Relaxed structures: MoSSe

One point defect at a time was put into strained MoSSe: Mo vacancy (next to 6 Se); Mo vacancy (next to 6 S); Se-on-Mo antisite (next to 6 S). The perfect cell has 24 atoms. Its lattice was held, and the atoms relaxed.

MoSSe (P-6m2), under +0.8% of biaxial strain in the (0001) plane, relaxed in PBE+D3(BJ) (VASP):
{"group": "P-6m2", "cell": {"a": 3.236, "c": 12.363}, "sites": [["Mo", "1c", "1/3", "2/3", 0], ["Mo", "1f", "2/3", "1/3", 0.5], ["S", "2h", "1/3", "2/3", 0.3757], ["Se", "2i", "2/3", "1/3", 0.1368]]}

A neutral Mo vacancy (next to 6 Se) in MoSSe (P-6m2), under +0.8% of biaxial strain in the (0001) plane, 24-atom cell, relaxed in PBE+D3(BJ) (VASP):
{"group": "P-6m2", "cell": {"a": 6.472, "c": 12.363}, "sites": [["Mo", "1d", "1/3", "2/3", 0.5], ["Mo", "3j", 0.0046, 0.5023, 0], ["Mo", "3k", 0.3334, 0.1667, 0.5], ["S", "2g", 0, 0, 0.3759], ["S", "6n", 0.5001, 0.0002, 0.3755], ["Se", "2h", "1/3", "2/3", 0.1379], ["Se", "6n", 0.3208, 0.1604, 0.1329]]}

A neutral Mo vacancy (next to 6 S) in MoSSe (P-6m2), under +0.8% of biaxial strain in the (0001) plane, 24-atom cell, spin-polarized, relaxed in PBE+D3(BJ) (VASP):
{"group": "P-6m2", "cell": {"a": 6.472, "c": 12.363}, "sites": [["Mo", "1e", "2/3", "1/3", 0], ["Mo", "3j", 0.1666, 0.3332, 0], ["Mo", "3k", 0.01, 0.505, 0.5], ["S", "2i", "2/3", "1/3", 0.3778], ["S", "6n", 0.1711, 0.3422, 0.3762], ["Se", "2g", 0, 0, 0.1369], ["Se", "6n", 0.5, 0, 0.137]]}

A neutral Se-on-Mo antisite (next to 6 S) in MoSSe (P-6m2), under +0.8% of biaxial strain in the (0001) plane, 24-atom cell, relaxed in PBE+D3(BJ) (VASP):
{"group": "Amm2", "cell": {"a": 12.363, "b": 6.472, "c": 11.21}, "sites": [["Mo", "2a", 0, 0, 0.3352], ["Mo", "2a", 0, 0, 0.8353], ["Mo", "2b", 0.5, 0, 0.6694], ["Mo", "4d", 0, 0.2498, 0.0849], ["Mo", "4e", 0.5, 0.2409, 0.4202], ["S", "4c", 0.3764, 0, 0.3401], ["S", "4c", 0.3768, 0, 0.8356], ["S", "8f", 0.3712, 0.232, 0.5843], ["Se", "2b", 0.5, 0, 0.1148], ["Se", "4c", 0.1366, 0, 0.6682], ["Se", "4c", 0.1368, 0, 0.1685], ["Se", "8f", 0.137, 0.25, 0.4184]]}
